Relaxed structures: AlSb

In AlSb, one Al atom in 16 was replaced by Mo or Ru. All runs used one cell of 32 atoms, in which the atoms and the lattice relaxed.

Mo substituting for Al in AlSb (F-43m), 1 in 16, spin-polarized, relaxed in r2SCAN:
{"group": "I-43m", "cell": {"a": 12.36}, "sites": [["Al", "6b", 0, 0, 0.5], ["Al", "24g", 0.0004, 0.2504, 0.7496], ["Mo", "2a", 0, 0, 0], ["Sb", "8c", 0.1242, 0.1242, 0.1242], ["Sb", "24g", 0.1249, 0.1249, 0.625]]}

Mo substituting for Al in AlSb (F-43m), 1 in 16, spin-polarized, relaxed in PBEsol:
{"group": "I-43m", "cell": {"a": 12.312}, "sites": [["Al", "6b", 0, 0, 0.5], ["Al", "24g", 0.0004, 0.2502, 0.7498], ["Mo", "2a", 0, 0, 0], ["Sb", "8c", 0.1231, 0.1231, 0.1231], ["Sb", "24g", 0.125, 0.125, 0.625]]}

Mo substituting for Al in AlSb (F-43m), 1 in 16, spin-polarized, relaxed in r2SCAN+D3(BJ)-ATM:
{"group": "I-43m", "cell": {"a": 12.31}, "sites": [["Al", "6b", 0, 0, 0.5], ["Al", "24g", 0.0004, 0.2505, 0.7495], ["Mo", "2a", 0, 0, 0], ["Sb", "8c", 0.1243, 0.1243, 0.1243], ["Sb", "24g", 0.1249, 0.1249, 0.625]]}

Ru substituting for Al in AlSb (F-43m), 1 in 16, spin-polarized, relaxed in r2SCAN:
{"group": "I-43m", "cell": {"a": 12.328}, "sites": [["Al", "6b", 0, 0, 0.5], ["Al", "24g", 0.0004, 0.2491, 0.7509], ["Ru", "2a", 0, 0, 0], ["Sb", "8c", 0.1207, 0.1207, 0.1207], ["Sb", "24g", 0.1249, 0.3746, 0.3746]]}

Ru substituting for Al in AlSb (F-43m), 1 in 16, spin-polarized, relaxed in PBEsol:
{"group": "I-43m", "cell": {"a": 12.281}, "sites": [["Al", "6b", 0, 0, 0.5], ["Al", "24g", 0.0003, 0.2488, 0.7512], ["Ru", "2a", 0, 0, 0], ["Sb", "8c", 0.1196, 0.1196, 0.1196], ["Sb", "24g", 0.125, 0.3745, 0.3745]]}

Ru substituting for Al in AlSb (F-43m), 1 in 16, spin-polarized, relaxed in r2SCAN+D3(BJ)-ATM:
{"group": "I-43m", "cell": {"a": 12.278}, "sites": [["Al", "6b", 0, 0, 0.5], ["Al", "24g", 0.0004, 0.2491, 0.7509], ["Ru", "2a", 0, 0, 0], ["Sb", "8c", 0.1208, 0.1208, 0.1208], ["Sb", "24g", 0.1249, 0.3746, 0.3746]]}
